Crystal record: CuMnTiO4 (Imma)

The starting structure is that of LiCrTiO4 (Imma), with Cr replaced by Mn, and Li replaced by Cu.

VASP relaxed the atoms and the lattice in PBE+U, with PBE PAW potentials (O, Ti_pv, Mn_pv, Cu), a 520 eV cutoff, Gaussian smearing of 0.05 eV, U = 3.9 eV on Mn d and 5×5×5 k-points along the computed cell's own vectors. r2SCAN was run once at that geometry, with no U, from the same starting spins. The spins are collinear and spin–orbit coupling is left out, so no moment has an orbital part. An atom's moment is the part within a sphere round it, so the atoms' moments needn't add up to the cell's. In a test, such moments on V to Ni lay typically 0.2 to 0.4 μB from measured ordered moments. In a test, a search of spin orders like the one below ended with antiparallel spins for three in four known antiferromagnets, and with parallel ones for seven in eight ferromagnets.

Computing times, on virtual CPUs of a shared Intel Xeon server
Method | k-points | Work | Runs | Total CPU time
PBE+U (VASP) | 5×5×5 | 1 cell of 14 atoms, relaxed | 9 | 4.5 h
r2SCAN (VASP) | 5×5×5 | 1 cell of 14 atoms, fixed geometry | 1 | 45 min
A total includes any relaxation, mostly from another method's geometry, and further runs for band edges, spin states, other properties or references, whose cells and meshes can differ.

In a metal, r2SCAN tends to overstate moments. The PBE+U formation energy is against the pure elements, each relaxed by the same method but with no U on Mn. It includes the fitted corrections of Wang et al. (2021) that the Materials Project uses: −0.687 eV for each O and −1.668 eV for each Mn. In a test on known compounds, such values lay typically 0.05 eV per atom from measured enthalpies, and over 0.18 in one case of ten. It doesn't show whether the crystal is stable against other compounds.

The crystal is orthorhombic (Imma). Its 14-atom cell in JSON:
{"lattice_angstrom": [[-2.9625, 2.9676, 4.4844], [2.9625, -2.9676, 4.4844], [2.9625, 2.9676, -4.4844]], "species": ["O", "O", "O", "O", "O", "O", "O", "O", "Ti", "Ti", "Mn", "Mn", "Cu", "Cu"], "fractional": [[0.2766, 0.2484, 0.0282], [0.7202, 0.2484, 0.4718], [0.2798, 0.7516, 0.5282], [0.7234, 0.7516, 0.9718], [0.7267, 0.2501, 0.0234], [0.7267, 0.7033, 0.4766], [0.2733, 0.7499, 0.9766], [0.2733, 0.2967, 0.5234], [0.5, 0.5, 0.5], [0.5, 0.0, 0.0], [0.5, 0.5, 0.0], [0.0, 0.5, 0.5], [0.8641, 0.1141, 0.75], [0.1359, 0.8859, 0.25]]}

Spin moments in μB, in the same order of atoms:
PBE+U: 0.02 −0.03 −0.03 0.02 0.00 0.00 0.00 0.00 0.00 0.00 4.08 −4.06 −0.01 −0.01
r2SCAN: 0.04 −0.04 −0.04 0.04 0.00 0.00 0.00 0.00 0.00 0.00 3.87 −3.86 0.00 0.00

Net spin moment of the 14-atom cell: PBE+U gives 0.00 μB, r2SCAN gives 0.00 μB
Formation energy: PBE+U gives −2.303 eV/atom
Volume: PBE+U gives 11.26 Å³ per atom

In PBE+U the state given has antiparallel spins that cancel, and no gap or one of under 0.1 eV. Its spins started with sizes of 5 μB on Mn. The crystal was first relaxed from a start with parallel spins, and two other patterns of signs were then tried at that geometry. The lower lay 11 meV per atom of Mn below the first state, so it was relaxed in its turn and is the one given. The first had parallel spins, with a net moment of 8.00 μB for this cell. An order that wasn't tried may lie lower. The relaxation kept the symmetry of the atoms and their starting spins. Any distortions of under 0.02 Å were then averaged out.